Relaxed structures: TaSn

The outermost plane of Sn on both faces of a (001) film of TaSn was replaced by Ga, Ge or Pb. The film has 16 atoms in its cell. They relaxed, at the in-plane lattice that an earlier step gave it.

A (001) film of TaSn, about 11 Å thick, relaxed in PBEsol:
16
Lattice="5.3869 0 0 0 5.3869 0 0 0 22.263" pbc="T T F"
Sn 4.312 2.281 6.423
Ta 1.506 3.212 6.872
Sn 2.112 0.446 7.438
Ta 4.767 4.854 7.786
Ta 0.523 2.104 9.101
Sn 3.157 3.213 9.329
Ta 3.294 0.57 10.255
Sn 0.559 4.869 10.344
Sn 4.828 2.175 11.919
Ta 2.093 3.263 12.008
Sn 2.23 0.519 12.934
Ta 4.864 4.797 13.162
Ta 0.62 2.161 14.477
Sn 3.275 3.139 14.825
Ta 3.881 0.519 15.391
Sn 1.075 4.974 15.84

A (001) film of TaSn, about 11 Å thick, with Ga for the outermost Sn, relaxed in PBEsol:
16
Lattice="5.3869 0 0 0 5.3869 0 0 0 22.4163" pbc="T T F"
Ga 4.201 2.351 6.848
Ta 1.393 3.178 6.983
Sn 2.108 0.459 7.406
Ta 4.744 4.877 7.892
Ta 0.509 2.075 9.209
Sn 3.116 3.208 9.406
Ta 3.304 0.557 10.281
Sn 0.577 4.842 10.417
Sn 4.81 2.148 11.999
Ta 2.082 3.251 12.136
Sn 2.271 0.515 13.011
Ta 4.877 4.769 13.207
Ta 0.643 2.183 14.524
Sn 3.279 3.152 15.01
Ta 3.993 0.485 15.434
Ga 1.186 5.045 15.568

A (001) film of TaSn, about 11 Å thick, with Ge for the outermost Sn, relaxed in PBEsol:
16
Lattice="5.3869 0 0 0 5.3869 0 0 0 22.4163" pbc="T T F"
Ge 4.335 2.416 6.799
Ta 1.465 3.151 6.958
Sn 2.119 0.428 7.456
Ta 4.757 4.926 7.881
Ta 0.542 2.056 9.193
Sn 3.161 3.198 9.403
Ta 3.283 0.546 10.316
Sn 0.558 4.827 10.42
Sn 4.829 2.133 11.996
Ta 2.104 3.239 12.1
Sn 2.226 0.504 13.013
Ta 4.845 4.749 13.223
Ta 0.63 2.233 14.535
Sn 3.267 3.121 14.961
Ta 3.922 0.458 15.458
Ge 1.052 5.109 15.618

A (001) film of TaSn, about 11 Å thick, with Pb for the outermost Sn, relaxed in PBEsol:
16
Lattice="5.3869 0 0 0 5.3869 0 0 0 22.4163" pbc="T T F"
Pb 4.282 2.291 6.289
Ta 1.482 3.223 6.946
Sn 2.105 0.448 7.531
Ta 4.766 4.841 7.883
Ta 0.494 2.112 9.165
Sn 3.138 3.197 9.388
Ta 3.296 0.561 10.336
Sn 0.56 4.874 10.431
Sn 4.826 2.181 11.986
Ta 2.09 3.254 12.081
Sn 2.249 0.504 13.029
Ta 4.893 4.805 13.251
Ta 0.621 2.148 14.533
Sn 3.281 3.142 14.885
Ta 3.905 0.53 15.471
Pb 1.105 4.984 16.127
